NiMgGa (Amm2)

NiMgGa was derived from NiZnGa (Amm2) by replacing Zn by Mg.

r2SCAN: meta-GGA DFT (our DFT code), gave the structure
HSE06: hybrid DFT (our DFT code), relaxed for itself
PBEsol: plane-wave DFT (our DFT code), relaxed for itself
PET-OMat-S: machine-learned potential, relaxed for itself

Computing times, on virtual CPUs of a shared AMD EPYC server
Method | k-points | One run
r2SCAN (our DFT code) | 9×8×8 | 78 s on 1 CPU
PBEsol (our DFT code) | 9×8×8 | 47 s on 1 CPU
r2SCAN+rVV10 (our DFT code) | 9×8×8 | 43 s on 1 CPU
HSE06 (our DFT code) | 7×7×7 | 79 s on 4 CPUs
HSE12s (our DFT code) | 7×7×7 | 80 s on 4 CPUs
PET-OMat-S | n/a | under 1 s on 1 CPU
One run is the wall time to compute the 6-atom cell from scratch, at fixed geometry with those k-points, plus any analysis of its bands, orbitals and charges, which differs between methods.

The properties listed below are for a state with no moment on Ni. HSE06 tends to make a metal's bands too wide and its moments too large, so a GGA is often nearer to measurement. The density of states is a broadened average over interpolated bands, and can be 20% or more from the value at the Fermi level itself. A review of the runs doubts the density of states from HSE06 (our DFT code) and HSE12s (our DFT code), as the k-mesh, or the interpolation on it, may be too coarse.

data_NiMgGa
_symmetry_space_group_name_H-M 'Amm2'
_symmetry_Int_Tables_number 38
_cell_length_a 4.252
_cell_length_b 5.378
_cell_length_c 8.515
_cell_angle_alpha 90
_cell_angle_beta 90
_cell_angle_gamma 90
loop_
_atom_site_label
_atom_site_fract_x
_atom_site_fract_y
_atom_site_fract_z
Ni1 0 0.2383 0.0034
Mg1 0 0 0.7501
Mg2 0.5 0 0.4716
Ga1 0 0 0.254
Ga2 0.5 0 0.0221

Property | r2SCAN | HSE06 | PBEsol | PET-OMat-S
Formation energy (eV/atom) | −0.244 | −0.285 | −0.251 | −0.255
Volume per atom (Å³) | 16.22 | 16.30 | 16.11 | 16.66
Bulk modulus (GPa) | n/a | n/a | 87 | 80
Density of states at E_F (states/eV per atom) | 0.45 | 0.36 | 0.46 | n/a
Shear modulus (GPa) | n/a | n/a | 43 | 41
Debye temperature from elasticity (K) | n/a | n/a | 376 | 368
Highest phonon at Γ (cm⁻¹) | 357 | n/a | 360 | 347

It has no band gap in r2SCAN, and the states at the Fermi level are mainly Ni d and Ga p. It has none in HSE06 or HSE12s either. Local-orbital PBEsol in the program CP2K has no result, as it failed a test of convergence.

At 0 K, r2SCAN finds no imaginary vibration at the zone centre, though PET-OMat-S finds it unstable, with imaginary vibration in a supercell of 48 atoms (down to 60i cm⁻¹).